Relaxed structures: Ta2Fe3Co

Films of Ta2Fe3Co with (10-10) faces were cut to different thicknesses. Each has the bulk's composition, and bare surfaces. Indices refer to the conventional cell of the ordered crystal (P63/mmc). The in-plane lattice was held at the bulk's, and all atoms relaxed.

Ta2Fe3Co (P63/mmc), spin-polarized, relaxed in r2SCAN:
{"group": "P6_3/mmc", "cell": {"a": 4.848, "c": 7.864}, "sites": [["Co", "2a", 0, 0, 0], ["Fe", "6h", 0.1691, 0.3383, 0.75], ["Ta", "4f", "1/3", "2/3", 0.0562]]}

The (10-10) surface of Ta2Fe3Co (P63/mmc), 4.1 Å film, spin-polarized, relaxed in r2SCAN:
12
Lattice="4.8487 0 0 0 7.8613 0 0 0 15.7451" pbc="T T F"
Fe 2.424 1.965 6.406
Ta 0 0.538 6.667
Ta 0 3.393 6.667
Fe 1.18 5.896 7.051
Fe 3.669 5.896 7.051
Co 2.424 0 7.873
Co 2.424 3.931 7.873
Fe 1.18 1.965 8.694
Fe 3.669 1.965 8.694
Ta 0 4.469 9.078
Ta 0 7.323 9.078
Fe 2.424 5.896 9.339

The (10-10) surface of Ta2Fe3Co (P63/mmc), 4.1 Å film, spin-polarized, relaxed in PBEsol:
12
Lattice="4.6845 0 0 0 7.8094 0 0 0 15.7451" pbc="T T F"
Fe 2.342 1.952 6.539
Ta 0 0.511 6.654
Ta 0 3.393 6.654
Fe 1.142 5.857 7.095
Fe 3.542 5.857 7.095
Co 2.342 0 7.873
Co 2.342 3.905 7.873
Fe 1.142 1.952 8.651
Fe 3.542 1.952 8.651
Ta 0 4.416 9.091
Ta 0 7.298 9.091
Fe 2.342 5.857 9.206

The (10-10) surface of Ta2Fe3Co (P63/mmc), 8.1 Å film, spin-polarized, relaxed in r2SCAN:
24
Lattice="4.8487 0 0 0 7.8613 0 0 0 19.8021" pbc="T T F"
Fe 2.424 1.965 6.317
Ta 0 0.527 6.615
Ta 0 3.404 6.615
Fe 1.161 5.896 7.06
Fe 3.688 5.896 7.06
Co 2.424 0.022 7.689
Co 2.424 3.909 7.689
Fe 1.205 1.965 8.575
Fe 3.644 1.965 8.575
Ta 0 4.395 9.227
Fe 2.424 5.896 9.158
Ta 0 7.397 9.227
Ta 2.424 0.464 10.575
Fe 0 1.965 10.644
Ta 2.424 3.467 10.575
Fe 1.22 5.896 11.227
Fe 3.629 5.896 11.227
Co 0 3.953 12.113
Co 0 7.839 12.113
Fe 1.264 1.965 12.742
Fe 3.585 1.965 12.742
Ta 2.424 4.457 13.187
Ta 2.424 7.335 13.187
Fe 0 5.896 13.485

The (10-10) surface of Ta2Fe3Co (P63/mmc), 8.1 Å film, spin-polarized, relaxed in PBEsol:
24
Lattice="4.6845 0 0 0 7.8094 0 0 0 19.8021" pbc="T T F"
Fe 2.342 1.952 6.479
Ta 0 0.498 6.696
Ta 0 3.406 6.696
Fe 1.099 5.857 7.231
Fe 3.586 5.857 7.231
Co 2.342 3.936 7.735
Co 2.342 7.778 7.735
Fe 1.157 1.952 8.52
Fe 3.528 1.952 8.52
Fe 2.342 5.857 9.247
Ta 0 4.42 9.313
Ta 0 7.294 9.313
Ta 2.342 0.515 10.489
Ta 2.342 3.389 10.489
Fe 0 1.952 10.555
Fe 1.186 5.857 11.282
Fe 3.499 5.857 11.282
Co 0 0.031 12.067
Co 0 3.873 12.067
Fe 1.243 1.952 12.571
Fe 3.441 1.952 12.571
Ta 2.342 4.403 13.106
Ta 2.342 7.311 13.106
Fe 0 5.857 13.323

The (10-10) surface of Ta2Fe3Co (P63/mmc), 12.2 Å film, spin-polarized, relaxed in r2SCAN:
36
Lattice="4.8487 0 0 0 7.8613 0 0 0 23.8591" pbc="T T F"
Fe 2.424 1.965 6.274
Ta 0 0.516 6.546
Ta 0 3.414 6.546
Fe 1.162 5.896 7.005
Fe 3.687 5.896 7.005
Co 2.424 0.008 7.633
Co 2.424 3.922 7.633
Fe 1.204 1.965 8.498
Fe 3.645 1.965 8.498
Fe 2.424 5.896 9.136
Ta 0 4.398 9.161
Ta 0 7.394 9.161
Ta 2.424 0.449 10.521
Fe 0 1.965 10.537
Ta 2.424 3.482 10.521
Fe 1.231 5.896 11.225
Fe 3.618 5.896 11.225
Co 0 0 11.93
Co 0 3.931 11.93
Fe 1.231 1.965 12.634
Fe 3.618 1.965 12.634
Ta 2.424 4.38 13.338
Fe 0 5.896 13.322
Ta 2.424 7.412 13.338
Ta 0 0.468 14.698
Fe 2.424 1.965 14.723
Ta 0 3.463 14.698
Fe 1.204 5.896 15.361
Fe 3.645 5.896 15.361
Co 2.424 3.939 16.227
Co 2.424 7.853 16.227
Fe 1.162 1.965 16.854
Fe 3.687 1.965 16.854
Ta 0 4.447 17.313
Ta 0 7.345 17.313
Fe 2.424 5.896 17.585

The (10-10) surface of Ta2Fe3Co (P63/mmc), 12.2 Å film, spin-polarized, relaxed in PBEsol:
36
Lattice="4.6845 0 0 0 7.8094 0 0 0 23.8591" pbc="T T F"
Fe 2.342 1.952 6.487
Ta 0 0.511 6.689
Ta 0 3.394 6.689
Fe 1.106 5.857 7.204
Fe 3.578 5.857 7.204
Co 2.342 3.935 7.747
Co 2.342 7.779 7.747
Fe 1.168 1.952 8.537
Fe 3.516 1.952 8.537
Fe 2.342 5.857 9.226
Ta 0 4.419 9.287
Ta 0 7.295 9.287
Ta 2.342 0.52 10.567
Fe 0 1.952 10.554
Ta 2.342 3.385 10.567
Fe 1.202 5.857 11.255
Fe 3.483 5.857 11.255
Co 0 0 11.93
Co 0 3.905 11.93
Fe 1.202 1.952 12.604
Fe 3.483 1.952 12.604
Ta 2.342 4.425 13.292
Fe 0 5.857 13.306
Ta 2.342 7.289 13.292
Ta 0 0.515 14.572
Fe 2.342 1.952 14.633
Ta 0 3.39 14.572
Fe 1.168 5.857 15.322
Fe 3.516 5.857 15.322
Co 2.342 0.031 16.112
Co 2.342 3.874 16.112
Fe 1.106 1.952 16.655
Fe 3.578 1.952 16.655
Ta 0 4.416 17.17
Ta 0 7.298 17.17
Fe 2.342 5.857 17.372
